Relaxed structures: Ga3BP4

Hydrostatic pressure was applied to Ga3BP4. The atoms and the lattice relaxed at each pressure.

Ga3BP4 (I-42m), relaxed in PBEsol+D3(BJ) (GPAW):
{"group": "I-42m", "cell": {"a": 5.205, "c": 20.707}, "sites": [["B", "4e", 0, 0, 0.1224], ["Ga", "4c", 0, 0.5, 0], ["Ga", "4d", 0, 0.5, 0.25], ["Ga", "4e", 0, 0, 0.3704], ["P", "8i", 0.2128, 0.2128, 0.8181], ["P", "8i", 0.2285, 0.2285, 0.069]]}

Ga3BP4 (I-42m), at 3 GPa, relaxed in r2SCAN (VASP):
{"group": "I-42m", "cell": {"a": 5.178, "c": 20.614}, "sites": [["B", "4e", 0, 0, 0.1229], ["Ga", "4c", 0, 0.5, 0], ["Ga", "4d", 0, 0.5, 0.25], ["Ga", "4e", 0, 0, 0.3713], ["P", "8i", 0.2162, 0.2162, 0.8176], ["P", "8i", 0.2299, 0.2299, 0.0684]]}

Ga3BP4 (I-42m), at 3 GPa, relaxed in PBEsol (VASP):
{"group": "I-42m", "cell": {"a": 5.16, "c": 20.539}, "sites": [["B", "4e", 0, 0, 0.1224], ["Ga", "4c", 0, 0.5, 0], ["Ga", "4d", 0, 0.5, 0.25], ["Ga", "4e", 0, 0, 0.3707], ["P", "8i", 0.2146, 0.2146, 0.8177], ["P", "8i", 0.2297, 0.2297, 0.0686]]}

Ga3BP4 (I-42m), at 6 GPa, relaxed in r2SCAN (VASP):
{"group": "I-42m", "cell": {"a": 5.135, "c": 20.444}, "sites": [["B", "4e", 0, 0, 0.1226], ["Ga", "4c", 0, 0.5, 0], ["Ga", "4d", 0, 0.5, 0.25], ["Ga", "4e", 0, 0, 0.371], ["P", "8i", 0.2157, 0.2157, 0.8176], ["P", "8i", 0.2301, 0.2301, 0.0684]]}

Ga3BP4 (I-42m), at 6 GPa, relaxed in PBEsol (VASP):
{"group": "I-42m", "cell": {"a": 5.117, "c": 20.365}, "sites": [["B", "4e", 0, 0, 0.1221], ["Ga", "4c", 0, 0.5, 0], ["Ga", "4d", 0, 0.5, 0.25], ["Ga", "4e", 0, 0, 0.3703], ["P", "8i", 0.2139, 0.2139, 0.8178], ["P", "8i", 0.2301, 0.2301, 0.0686]]}

Ga3BP4 (I-42m), at 12 GPa, relaxed in r2SCAN (VASP):
{"group": "I-42m", "cell": {"a": 5.061, "c": 20.148}, "sites": [["B", "4e", 0, 0, 0.1221], ["Ga", "4c", 0, 0.5, 0], ["Ga", "4d", 0, 0.5, 0.25], ["Ga", "4e", 0, 0, 0.3703], ["P", "8i", 0.2145, 0.2145, 0.8177], ["P", "8i", 0.2307, 0.2307, 0.0685]]}

Ga3BP4 (I-42m), at 12 GPa, relaxed in PBEsol (VASP):
{"group": "I-42m", "cell": {"a": 5.041, "c": 20.064}, "sites": [["B", "4e", 0, 0, 0.1214], ["Ga", "4c", 0, 0.5, 0], ["Ga", "4d", 0, 0.5, 0.25], ["Ga", "4e", 0, 0, 0.3694], ["P", "8i", 0.2125, 0.2125, 0.8178], ["P", "8i", 0.231, 0.231, 0.0687]]}

Ga3BP4 (I-42m), at 12 GPa, relaxed in PBEsol+D3(BJ) (GPAW):
{"group": "I-42m", "cell": {"a": 5.046, "c": 20.071}, "sites": [["B", "4e", 0, 0, 0.1208], ["Ga", "4c", 0, 0.5, 0], ["Ga", "4d", 0, 0.5, 0.25], ["Ga", "4e", 0, 0, 0.3682], ["P", "8i", 0.2091, 0.2091, 0.8182], ["P", "8i", 0.2305, 0.2305, 0.0693]]}
